Computed properties of Ba3Mg6Pt3AgAu2 (Fmm2)

Ba3Mg6Pt3AgAu2 was derived from BaMg2PtAu (I4mm) by replacing 33.3% of the Au by Ag in an ordered pattern.

The geometry is from PBEsol (our DFT code, 420 eV cutoff) under symmetry constraints. Values from the hybrid HSE06 (our DFT code) and the machine-learned potential MACE-MPA-0 follow a separate relaxation.

Computing times, on virtual CPUs of a shared AMD EPYC server
Method | k-points | One run
PBEsol (our DFT code) | 6×6×6 | 5.1 min on 1 CPU
SCAN+rVV10 (VASP) | 6×6×6 | not given
r2SCAN (our DFT code) | 6×6×6 | 1.9 min on 2 CPUs
HSEsol (our DFT code) | 6×6×6 | 2.3 min on 16 CPUs
HSE06 (our DFT code) | 6×6×6 | 1.8 min on 16 CPUs
MACE-MPA-0 | n/a | under 1 s on 1 CPU
One run is the wall time to compute the 15-atom cell from scratch, at fixed geometry with those k-points, plus any analysis of its bands, orbitals and charges, which differs between methods.

HSE06 tends to make a metal's bands too wide and its moments too large, so a GGA is often nearer to measurement. The density of states is a broadened average over interpolated bands, and can be 20% or more from the value at the Fermi level itself.

The crystal is orthorhombic (Fmm2). Its primitive cell in extended XYZ format, in Å:
15
Lattice="-4.3864 -4.3864 0 2.1932 2.1932 6.0799 -8.787 4.4006 0" pbc="T T T"
Mg -4.384 -2.208 2.918
Mg -4.398 2.218 2.918
Mg -8.785 2.205 2.942
Mg -2.178 -0.002 2.918
Mg -6.604 0.012 2.918
Mg -6.591 4.398 2.942
Ba -8.77 4.384 0.009
Ba -4.391 0.005 0.022
Ba -8.799 0.026 0.009
Pt -10.974 2.202 1.373
Pt -6.584 -2.188 1.38
Pt -6.595 2.208 1.373
Ag -4.391 0.005 4.691
Au -4.39 4.39 4.661
Au -0.006 0.006 4.661

Property | Method and value
Formation energy (eV/atom) | PBEsol gives −0.593, HSE06 gives −0.652, MACE-MPA-0 gives −0.628
Volume per atom (Å³) | PBEsol gives 23.45, HSE06 gives 24.46, MACE-MPA-0 gives 24.75
Bulk modulus (GPa) | MACE-MPA-0 gives 44
Density of states within 0.4 eV of E_F (states/eV per atom) | PBEsol gives 0.43, HSE06 gives 0.37

It has no band gap in PBEsol. It has none in HSEsol or HSE06 either. Local-orbital rev-vdW-DF2 in the program CP2K has no result, as it failed a test of convergence.

At 0 K, r2SCAN in our DFT code finds no imaginary vibration at the zone centre.